Crystal record: Gd3CeO4 (Amm2)

The starting structure is that of GdO (F-43m), with 1/4 of the Gd replaced by Ce in one ordered arrangement.

We optimised the atoms and lattice with plane-wave PBE, keeping the symmetry. We then ran r2SCAN on the result. For comparison we relaxed it with the machine-learned potential SevenNet-0.

Computing times, on virtual CPUs of a shared Intel Xeon (Granite Rapids) server
Method | k-points | One run
PBE | 10×6×6 | 1.8 min on 12 CPUs
r2SCAN | 10×6×6 | 6.6 min on 4 CPUs
HSEsol | 5×3×3 | 13 min on 2 CPUs
SevenNet-0 | n/a | under 1 s on 1 CPU
One run is the wall time to compute the 8-atom cell from scratch, at fixed geometry with those k-points, plus any analysis of its bands, orbitals and charges, which differs between methods.

The density of states is a broadened average over interpolated bands, and can be 20% or more from the value at the Fermi level itself. PBE: Without U the 4f levels lie too near the Fermi level. r2SCAN: Without U the 4f levels lie too near the Fermi level. Bulk Gd3CeO4 was computed with parallel spins. At its relaxed geometry under PBE, the lower of two antiparallel starts ends within 15 meV per magnetic atom, so the true order is left open. A review of the runs doubts the spin moment per atom from HSEsol, as the run may have ended in a false, metastable or unconverged electronic or spin state.

data_Gd3CeO4
_symmetry_space_group_name_H-M 'Amm2'
_symmetry_Int_Tables_number 38
_cell_length_a 3.83
_cell_length_b 7.669
_cell_length_c 10.835
_cell_angle_alpha 90
_cell_angle_beta 90
_cell_angle_gamma 90
loop_
_atom_site_label
_atom_site_fract_x
_atom_site_fract_y
_atom_site_fract_z
O1 0 0 0.3719
O2 0 0 0.8771
O3 0.5 0.2457 0.1252
Ce1 0.5 0 0.0003
Gd1 0 0.2515 0.2497
Gd2 0.5 0 0.5009

At 0 K, SevenNet-0 finds it unstable, with imaginary vibration in a supercell of 64 atoms (down to 38i cm⁻¹).

Property | Method and value
Formation energy (eV/atom) | PBE gives −2.674, SevenNet-0 gives −2.747
Spin moment per atom (μB) | PBE gives 3.04, r2SCAN gives 3.18
Volume per atom (Å³) | PBE gives 19.89, SevenNet-0 gives 19.48
Bulk modulus (GPa) | SevenNet-0 gives 99
Density of states at E_F (states/eV per atom) | PBE gives 0.87, r2SCAN gives 0.41

It has no band gap in PBE, and the states at the Fermi level are mainly Gd f and Ce f.